Relaxed structures: Co3NiSi8

In Co3NiSi8, one Co atom in 6 (site 1 of 2) was replaced by Fe or Cu. All runs used one cell of 24 atoms, in which the atoms and the lattice relaxed.

Co3NiSi8 (Pmmm), relaxed in PBE (VASP):
{"group": "Pmmm", "cell": {"a": 3.785, "b": 5.38, "c": 7.601}, "sites": [["Co", "1a", 0, 0, 0], ["Co", "2t", 0.5, 0.5, 0.2518], ["Ni", "1c", 0, 0, 0.5], ["Si", "2o", 0.5, 0.2519, 0], ["Si", "2p", 0.5, 0.2537, 0.5], ["Si", "4u", 0, 0.2516, 0.246]]}

Co3NiSi8 (Pmmm), relaxed in revTPSS (VASP):
{"group": "Pmmm", "cell": {"a": 3.745, "b": 5.325, "c": 7.521}, "sites": [["Co", "1a", 0, 0, 0], ["Co", "2t", 0.5, 0.5, 0.2519], ["Ni", "1c", 0, 0, 0.5], ["Si", "2o", 0.5, 0.2519, 0], ["Si", "2p", 0.5, 0.2533, 0.5], ["Si", "4u", 0, 0.2514, 0.2463]]}

Fe substituting for Co (site 1 of 2) in Co3NiSi8 (Pmmm), 1 in 6, relaxed in PBE (VASP):
{"group": "Fmmm", "cell": {"a": 7.577, "b": 10.77, "c": 15.205}, "sites": [["Co", "4b", 0, 0, 0.5], ["Co", "16j", 0.25, 0.25, 0.1266], ["Fe", "4a", 0, 0, 0], ["Ni", "8i", 0, 0, 0.251], ["Si", "16k", 0.25, 0.1261, 0.25], ["Si", "16m", 0, 0.1253, 0.1228], ["Si", "16m", 0, 0.1266, 0.3777], ["Si", "16o", 0.2489, 0.1261, 0]]}

Fe substituting for Co (site 1 of 2) in Co3NiSi8 (Pmmm), 1 in 6, relaxed in PBEsol (CP2K):
{"group": "Fmmm", "cell": {"a": 7.532, "b": 10.701, "c": 15.111}, "sites": [["Co", "4b", 0, 0, 0.5], ["Co", "16j", 0.25, 0.25, 0.1266], ["Fe", "4a", 0, 0, 0], ["Ni", "8i", 0, 0, 0.2509], ["Si", "16k", 0.25, 0.1263, 0.25], ["Si", "16m", 0, 0.1253, 0.1228], ["Si", "16m", 0, 0.1265, 0.3776], ["Si", "16o", 0.2489, 0.1259, 0]]}

Cu substituting for Co (site 1 of 2) in Co3NiSi8 (Pmmm), 1 in 6, relaxed in PBE (VASP):
{"group": "Fmmm", "cell": {"a": 7.639, "b": 10.788, "c": 15.228}, "sites": [["Co", "4b", 0, 0, 0.5], ["Co", "16j", 0.25, 0.25, 0.1253], ["Cu", "4a", 0, 0, 0], ["Ni", "8i", 0, 0, 0.2487], ["Si", "16k", 0.25, 0.1266, 0.25], ["Si", "16m", 0, 0.1253, 0.3754], ["Si", "16m", 0, 0.1304, 0.1266], ["Si", "16o", 0.2423, 0.128, 0.5]]}

Cu substituting for Co (site 1 of 2) in Co3NiSi8 (Pmmm), 1 in 6, relaxed in revTPSS (VASP):
{"group": "Fmmm", "cell": {"a": 7.558, "b": 10.665, "c": 15.044}, "sites": [["Co", "4b", 0, 0, 0.5], ["Co", "16j", 0.25, 0.25, 0.1253], ["Cu", "4a", 0, 0, 0], ["Ni", "8i", 0, 0, 0.2485], ["Si", "16k", 0.25, 0.1263, 0.25], ["Si", "16m", 0, 0.1253, 0.3752], ["Si", "16m", 0, 0.1303, 0.1264], ["Si", "16o", 0.2427, 0.1277, 0.5]]}

Cu substituting for Co (site 1 of 2) in Co3NiSi8 (Pmmm), 1 in 6, relaxed in PBEsol (CP2K):
{"group": "Fmmm", "cell": {"a": 7.592, "b": 10.725, "c": 15.116}, "sites": [["Co", "4b", 0, 0, 0.5], ["Co", "16j", 0.25, 0.25, 0.1253], ["Cu", "4a", 0, 0, 0], ["Ni", "8i", 0, 0, 0.2486], ["Si", "16k", 0.25, 0.1265, 0.25], ["Si", "16m", 0, 0.1252, 0.3753], ["Si", "16m", 0, 0.1306, 0.1265], ["Si", "16o", 0.2422, 0.1278, 0.5]]}
